Relaxed structures: LaYO3

One point defect at a time was put into LaYO3: O vacancy (site 1 of 2); La-on-Y antisite. The perfect cell has 40 atoms. Its lattice was held, and the atoms relaxed.

LaYO3 (R32), relaxed in r2SCAN+D3(BJ):
{"group": "R32", "cell": {"a": 6.021, "c": 15.169}, "sites": [["La", "6c", 0, 0, 0.1142], ["O", "9d", 0, 0.3071, 0], ["O", "9e", 0, 0.7263, 0.5], ["Y", "6c", 0, 0, 0.3914]]}

A neutral O vacancy (site 1 of 2) in LaYO3 (R32), 40-atom cell, relaxed in r2SCAN:
{"group": "C2", "cell": {"a": 12.332, "b": 12.062, "c": 8.625, "beta": 91.77}, "sites": [["La", "4c", 0.1136, 0.5012, 0.8847], ["La", "4c", 0.114, 0.9987, 0.8872], ["La", "4c", 0.1341, 0.2506, 0.6161], ["La", "4c", 0.1406, 0.753, 0.6134], ["O", "2a", 0, 0.3457, 0], ["O", "2a", 0, 0.8457, 0], ["O", "2b", 0, 0.1366, 0.5], ["O", "4c", 0.0673, 0.4337, 0.6364], ["O", "4c", 0.0685, 0.9309, 0.6367], ["O", "4c", 0.0769, 0.0766, 0.153], ["O", "4c", 0.0788, 0.5746, 0.1521], ["O", "4c", 0.1703, 0.3231, 0.3476], ["O", "4c", 0.1764, 0.829, 0.3479], ["O", "4c", 0.1804, 0.6834, 0.8619], ["O", "4c", 0.1822, 0.1801, 0.8631], ["O", "4c", 0.2497, 0.0965, 0.5024], ["O", "4c", 0.2498, 0.3867, 0.9979], ["Y", "4c", 0.1085, 0.0013, 0.3917], ["Y", "4c", 0.1095, 0.4988, 0.3889], ["Y", "4c", 0.1412, 0.7495, 0.1112], ["Y", "4c", 0.1418, 0.2497, 0.1059]]}

A neutral O vacancy (site 1 of 2) in LaYO3 (R32), 40-atom cell, relaxed in PBEsol:
{"group": "C2", "cell": {"a": 12.222, "b": 11.983, "c": 8.558, "beta": 91.58}, "sites": [["La", "4c", 0.1135, 0.5008, 0.8845], ["La", "4c", 0.1142, 0.9988, 0.8872], ["La", "4c", 0.1344, 0.2506, 0.6156], ["La", "4c", 0.1401, 0.7532, 0.6141], ["O", "2a", 0, 0.3467, 0], ["O", "2a", 0, 0.8464, 0], ["O", "2b", 0, 0.1365, 0.5], ["O", "4c", 0.0669, 0.4341, 0.6362], ["O", "4c", 0.0682, 0.931, 0.6363], ["O", "4c", 0.0764, 0.0762, 0.152], ["O", "4c", 0.0781, 0.5743, 0.1517], ["O", "4c", 0.1714, 0.3227, 0.3486], ["O", "4c", 0.1763, 0.8283, 0.3492], ["O", "4c", 0.1806, 0.6835, 0.8619], ["O", "4c", 0.1825, 0.1803, 0.8633], ["O", "4c", 0.2499, 0.3865, 0.9972], ["O", "4c", 0.25, 0.5975, 0.4981], ["Y", "4c", 0.1089, 0.0012, 0.3914], ["Y", "4c", 0.1102, 0.4988, 0.3881], ["Y", "4c", 0.1407, 0.7494, 0.1115], ["Y", "4c", 0.1415, 0.2497, 0.1062]]}

A neutral O vacancy (site 1 of 2) in LaYO3 (R32), 40-atom cell, relaxed in r2SCAN+D3(BJ):
{"group": "C2", "cell": {"a": 12.272, "b": 12.042, "c": 8.596, "beta": 91.52}, "sites": [["La", "4c", 0.1142, 0.5011, 0.8843], ["La", "4c", 0.1145, 0.9987, 0.8865], ["La", "4c", 0.1334, 0.2507, 0.6167], ["La", "4c", 0.1396, 0.7527, 0.6135], ["O", "2a", 0, 0.3459, 0], ["O", "2a", 0, 0.846, 0], ["O", "2b", 0, 0.1365, 0.5], ["O", "4c", 0.0674, 0.4343, 0.636], ["O", "4c", 0.0682, 0.9309, 0.6366], ["O", "4c", 0.0767, 0.0765, 0.1529], ["O", "4c", 0.0785, 0.5745, 0.1518], ["O", "4c", 0.1705, 0.323, 0.348], ["O", "4c", 0.1763, 0.8288, 0.348], ["O", "4c", 0.1804, 0.6834, 0.8619], ["O", "4c", 0.1825, 0.1802, 0.8634], ["O", "4c", 0.2499, 0.3866, 0.9977], ["O", "4c", 0.2499, 0.0969, 0.5025], ["Y", "4c", 0.1089, 0.0012, 0.3914], ["Y", "4c", 0.1099, 0.4989, 0.3885], ["Y", "4c", 0.1407, 0.7495, 0.1114], ["Y", "4c", 0.1415, 0.2497, 0.1065]]}

A neutral La-on-Y antisite in LaYO3 (R32), 40-atom cell, relaxed in r2SCAN:
{"group": "R3", "cell": {"a": 12.062, "c": 15.266}, "sites": [["La", "3a", 0, 0, 0.1174], ["La", "3a", 0, 0, 0.6166], ["La", "3a", 0, 0, 0.8907], ["La", "9b", 0.0009, 0.4999, 0.1131], ["La", "9b", 0.0032, 0.5033, 0.885], ["O", "9b", 0.0024, 0.6376, 0.5011], ["O", "9b", 0.0047, 0.8499, 0.0035], ["O", "9b", 0.0118, 0.8346, 0.3316], ["O", "9b", 0.0141, 0.3366, 0.3316], ["O", "9b", 0.0292, 0.193, 0.831], ["O", "9b", 0.1415, 0.0042, 0.497], ["O", "9b", 0.1535, 0.6804, 0.3324], ["O", "9b", 0.1675, 0.4692, 0.8339], ["Y", "3a", 0, 0, 0.3914], ["Y", "9b", 0.166, 0.3334, 0.942], ["Y", "9b", 0.167, 0.8304, 0.7258]]}

A neutral La-on-Y antisite in LaYO3 (R32), 40-atom cell, relaxed in PBEsol:
{"group": "R3", "cell": {"a": 11.983, "c": 15.112}, "sites": [["La", "3a", 0, 0, 0.1172], ["La", "3a", 0, 0, 0.6165], ["La", "3a", 0, 0, 0.8903], ["La", "9b", 0.0009, 0.4999, 0.1132], ["La", "9b", 0.0033, 0.5034, 0.8849], ["O", "9b", 0.0025, 0.6374, 0.5011], ["O", "9b", 0.0045, 0.8506, 0.0033], ["O", "9b", 0.0127, 0.8346, 0.3317], ["O", "9b", 0.015, 0.3364, 0.3316], ["O", "9b", 0.0294, 0.1934, 0.8312], ["O", "9b", 0.1411, 0.0042, 0.4973], ["O", "9b", 0.1538, 0.6813, 0.3324], ["O", "9b", 0.1676, 0.4691, 0.8339], ["Y", "3a", 0, 0, 0.3911], ["Y", "9b", 0.166, 0.3334, 0.9423], ["Y", "9b", 0.167, 0.8306, 0.7254]]}

A neutral La-on-Y antisite in LaYO3 (R32), 40-atom cell, relaxed in r2SCAN+D3(BJ):
{"group": "R3", "cell": {"a": 12.042, "c": 15.169}, "sites": [["La", "3a", 0, 0, 0.1186], ["La", "3a", 0, 0, 0.6175], ["La", "3a", 0, 0, 0.8909], ["La", "9b", 0.0008, 0.4997, 0.1135], ["La", "9b", 0.003, 0.5035, 0.8842], ["O", "9b", 0.0029, 0.6376, 0.5012], ["O", "9b", 0.0053, 0.8504, 0.0041], ["O", "9b", 0.0119, 0.8347, 0.3315], ["O", "9b", 0.0144, 0.3369, 0.3314], ["O", "9b", 0.0294, 0.1927, 0.8308], ["O", "9b", 0.1411, 0.004, 0.4971], ["O", "9b", 0.1531, 0.6805, 0.332], ["O", "9b", 0.1672, 0.4687, 0.8339], ["Y", "3a", 0, 0, 0.3913], ["Y", "9b", 0.1659, 0.3335, 0.9423], ["Y", "9b", 0.1669, 0.8302, 0.7253]]}
